Computed properties of Ca2LaPt2PdSn3 (Amm2)

The starting structure is a calculated one from the Open Quantum Materials Database.

Structure relaxed by PBEsol in a DFT program. Relaxed separately: the hybrid HSE06, the machine-learned potential PET-OMat-S and r2SCAN.

Computing times, on virtual CPUs of a shared AMD EPYC server
Method | k-points | One run
PBEsol | 8×5×5 | 88 s on 1 CPU
r2SCAN | 8×5×5 | 76 s on 1 CPU
HSE06 | 8×5×5 | 1.7 min on 8 CPUs
PET-OMat-S | n/a | under 1 s on 1 CPU
PBEsol+DMFT (w2dynamics) | 8×6×6 | not given
One run is the wall time to compute the 9-atom cell from scratch, at fixed geometry with those k-points, plus any analysis of its bands, orbitals and charges, which differs between methods. DMFT's k-points and times are for primitive cells, which can have fewer atoms, and one run covers its bands and all the iterations of its loop.

HSE06 tends to make a metal's bands too wide and its moments too large, so a GGA is often nearer to measurement. The density of states is a broadened average over interpolated bands, and can be 20% or more from the value at the Fermi level itself.

data_Ca2LaPt2PdSn3
_symmetry_space_group_name_H-M 'Amm2'
_symmetry_Int_Tables_number 38
_cell_length_a 4.174
_cell_length_b 12.741
_cell_length_c 7.486
_cell_angle_alpha 90
_cell_angle_beta 90
_cell_angle_gamma 90
loop_
_atom_site_label
_atom_site_fract_x
_atom_site_fract_y
_atom_site_fract_z
Ca1 0 0.2058 0.0011
Pd1 0 0 0.7955
Sn1 0.5 0 0.0404
Sn2 0.5 0.3706 0.1734
La1 0 0 0.3757
Pt1 0.5 0.164 0.3014

At 0 K, PBEsol finds no imaginary vibration at the zone centre.

Property | PBEsol | HSE06 | PET-OMat-S | r2SCAN
Formation energy (eV/atom) | −0.937 | −1.011 | −0.929 | −0.976
Volume per atom (Å³) | 22.12 | 22.70 | 23.21 | 22.74
Bulk modulus (GPa) | 90 | n/a | 78 | 87
Density of states at E_F (states/eV per atom) | 0.51 | 0.39 | n/a | 0.47
Shear modulus (GPa) | 40 | n/a | 33 | 39
Debye temperature from elasticity (K) | 251 | n/a | 231 | 249
Highest phonon at Γ (cm⁻¹) | 200 | n/a | 189 | 200

It has no band gap in PBEsol. It has none in HSE06 either. Dynamical mean-field theory (PBEsol+DMFT in w2dynamics; U = 5.1 eV and J = 0.7 eV on Pd d; no 4f states) describes the paramagnet at 600 K. Such results depend on U and J. The paramagnet is a Fermi liquid. It has a mass enhancement of 1.0 and no large unscreened d moment.